Relaxed structures: RuRhCo

Films of RuRhCo were cut with (100) or (110) faces. Each has the bulk's composition, and bare surfaces. The in-plane lattice was held at the bulk's, and all atoms relaxed.

RuRhCo (I4mm), spin-polarized, relaxed in PBEsol:
{"group": "I4mm", "cell": {"a": 2.62, "c": 10.818}, "sites": [["Co", "2a", 0, 0, 0.6636], ["Rh", "2a", 0, 0, 0.3302], ["Ru", "2a", 0, 0, 0.0062]]}

The (100) surface of RuRhCo (I4mm), 9.2 Å film, spin-polarized, relaxed in PBEsol:
21
Lattice="10.8185 0 0 0 2.6203 0 0 0 20.861" pbc="T T F"
Ru 5.602 1.31 6.62
Rh 8.885 1.31 6.583
Co 1.759 1.31 6.674
Rh 3.606 0 7.69
Ru 0.001 0 7.766
Co 7.209 0 7.922
Co 1.784 1.31 9.08
Ru 5.44 1.31 9.095
Rh 8.994 1.31 9.16
Ru 0.123 0 10.43
Rh 3.544 0 10.43
Co 7.135 0 10.43
Rh 8.994 1.31 11.701
Co 1.784 1.31 11.78
Ru 5.44 1.31 11.766
Co 7.209 0 12.938
Ru 0.001 0 13.095
Rh 3.606 0 13.171
Co 1.759 1.31 14.187
Ru 5.602 1.31 14.241
Rh 8.885 1.31 14.278

The (110) surface of RuRhCo (I4mm), 9.3 Å film, spin-polarized, relaxed in PBEsol (doubtful):
15
Lattice="5.7178 0 0 -1.2008 3.5057 0 0 0 20.4114" pbc="T T F"
Rh 1.795 0.615 6.512
Ru 5.004 1.714 6.578
Co 2.82 2.925 6.663
Rh 1.107 2.338 8.334
Ru 4.485 3.495 8.303
Co 3.443 1.179 8.383
Rh 1.744 0.597 10.206
Ru 5.06 1.733 10.206
Co 2.857 2.937 10.206
Co 3.443 1.179 12.029
Rh 1.107 2.338 12.077
Ru 4.485 3.495 12.108
Co 2.82 2.925 13.748
Ru 5.004 1.714 13.834
Rh 1.795 0.615 13.899
